Relaxed structures: C6H8B2O4

In C6H8B2O4, every O atom was replaced by S, Se or Te. Each began in the structure of C6H8B2O4, and the atoms and the lattice relaxed within its symmetry.

C6H8B2Se4 (P-1), relaxed in rVV10:
{"group": "P-1", "cell": {"a": 4.203, "b": 6.293, "c": 10.89, "alpha": 105.42, "beta": 93.42, "gamma": 92.48}, "sites": [["B", "2i", 0.1912, 0.212, 0.7534], ["C", "2i", 0.0878, 0.3612, 0.8809], ["C", "2i", 0.0995, 0.4559, 0.1143], ["C", "2i", 0.1838, 0.3212, 0.999], ["H", "2i", 0.0762, 0.5168, 0.637], ["H", "2i", 0.1854, 0.4197, 0.2025], ["H", "2i", 0.3344, 0.1849, 0.0013], ["H", "2i", 0.4666, 0.8731, 0.6195], ["Se", "2i", 0.1614, 0.2823, 0.5885], ["Se", "2i", 0.3693, 0.9276, 0.7532]]}

C6H8B2Se4 (P-1), relaxed in r2SCAN+D3(BJ):
{"group": "P-1", "cell": {"a": 4.226, "b": 6.292, "c": 10.9, "alpha": 104.95, "beta": 92.88, "gamma": 92.84}, "sites": [["B", "2i", 0.1873, 0.217, 0.7546], ["C", "2i", 0.0855, 0.3639, 0.8817], ["C", "2i", 0.1051, 0.4579, 0.113], ["C", "2i", 0.1874, 0.3255, 0.9983], ["H", "2i", 0.0629, 0.517, 0.64], ["H", "2i", 0.1957, 0.4237, 0.2001], ["H", "2i", 0.3411, 0.1931, 0.9999], ["H", "2i", 0.4529, 0.8827, 0.6216], ["Se", "2i", 0.1577, 0.2901, 0.5925], ["Se", "2i", 0.3638, 0.9369, 0.754]]}

C6H8B2Te4 (P-1), relaxed in rVV10:
{"group": "P-1", "cell": {"a": 4.525, "b": 6.86, "c": 10.954, "alpha": 105.17, "beta": 93.76, "gamma": 97.87}, "sites": [["B", "2i", 0.1974, 0.2289, 0.7694], ["C", "2i", 0.0896, 0.4814, 0.1199], ["C", "2i", 0.093, 0.3696, 0.8882], ["C", "2i", 0.1791, 0.3556, 0.0119], ["H", "2i", 0.1132, 0.5259, 0.6303], ["H", "2i", 0.167, 0.4663, 0.2129], ["H", "2i", 0.3255, 0.2464, 0.0242], ["H", "2i", 0.4861, 0.8993, 0.6394], ["Te", "2i", 0.1948, 0.2849, 0.5831], ["Te", "2i", 0.3525, 0.9467, 0.7826]]}

C6H8B2Te4 (P-1), relaxed in r2SCAN+D3(BJ):
{"group": "P-1", "cell": {"a": 4.561, "b": 6.879, "c": 11.005, "alpha": 104.33, "beta": 92.22, "gamma": 97.52}, "sites": [["B", "2i", 0.1886, 0.2301, 0.7702], ["C", "2i", 0.0881, 0.3704, 0.889], ["C", "2i", 0.1028, 0.4871, 0.1173], ["C", "2i", 0.1877, 0.3617, 0.0098], ["H", "2i", 0.0973, 0.5234, 0.634], ["H", "2i", 0.19, 0.4767, 0.208], ["H", "2i", 0.3411, 0.2579, 0.0199], ["H", "2i", 0.4633, 0.9009, 0.6396], ["Te", "2i", 0.1855, 0.2897, 0.5876], ["Te", "2i", 0.3432, 0.9521, 0.7832]]}
